Computed properties of LaSc2Si3 (P4/mmm)

LaSc2Si3 was built from LaSc2Al3 (P4/mmm) by replacing Al by Si.

How was it computed?
r2SCAN: meta-GGA DFT (our DFT code), gave the structure
HSE06: hybrid DFT (our DFT code), relaxed for itself

Computing times, on virtual CPUs of a shared AMD EPYC server
Method | k-points | One run
r2SCAN (our DFT code) | 11×11×4 | 31 s on 1 CPU
r2SCAN (VASP) | 11×11×4 | not given
r2SCAN+SOC (our DFT code) | 11×11×4 | 2.9 min on 2 CPUs
rMS-RPBEl (VASP) | 11×11×4 | not given
HSE06 (our DFT code) | 9×9×3 | 46 s on 2 CPUs
One run is the wall time to compute the 6-atom cell from scratch, at fixed geometry with those k-points, plus any analysis of its bands, orbitals and charges, which differs between methods.

A machine-learned potential finds that this structure, once disturbed, distorts and gains at least 135 meV per atom. The plasma energy is the unscreened one, from the bands' slopes on the Fermi surface, which was sampled on a fine grid of its own, and not on the k-mesh. It is not the plasmon's energy, which is shifted by transitions between bands. Among metals that have been measured, Drude fits to optical data mostly come within 10% of such values for simple and noble metals. They are up to about 40% lower for transition metals and their compounds, and lower still for strongly correlated ones. The mean over directions is a root mean square, and can be far from the value in any one direction: here the values in the basal plane and along c differ by a factor of up to 1.6. The product ρλ of resistivity and mean free path follows from the Fermi surface alone, which was sampled on a fine grid of its own, and not on the k-mesh. It assumes one mean free path λ for all electrons, and gives neither ρ nor λ by itself. The smaller it is, the less resistivity a thin film's or wire's surfaces add. As a guide to real films it is rough: among metals that have been measured, fits to resistivity against thickness match it for some, and are larger for most, at times tenfold. The mean over directions is a harmonic one, and can be far from the value in any one direction: here the values in the basal plane and along c differ by a factor of up to 2.4. HSE06 tends to make a metal's bands too wide and its moments too large, so a GGA is often nearer to measurement.

What does the calculation predict?
Property | Method and value
Formation energy (eV/atom) | r2SCAN gives −0.542, HSE06 gives −0.525
Volume per atom (Å³) | r2SCAN gives 20.07, HSE06 gives 19.96
Drude plasma energy (mean over directions), in eV | r2SCAN gives 2.98
Resistivity times mean free path, ρλ (mean over directions), in 10⁻¹⁶ Ω m² | r2SCAN gives 17.9

It has no band gap in r2SCAN. It has none in HSE06 either. LDA in the program GPAW has no result, as it didn't converge within the allowed steps.

What is known of its stability?
At 0 K, PBEsol in our DFT code finds it unstable against strain.

Where are the atoms?
{"space_group": "P4/mmm (No. 123)", "abc_angstrom": [3.622, 3.622, 9.178], "angles": [90, 90, 90], "sites": [["Si", "1d", 0.5, 0.5, 0.5], ["Si", "2h", 0.5, 0.5, 0.2202], ["Sc", "2g", 0, 0, 0.3451], ["La", "1a", 0, 0, 0]]}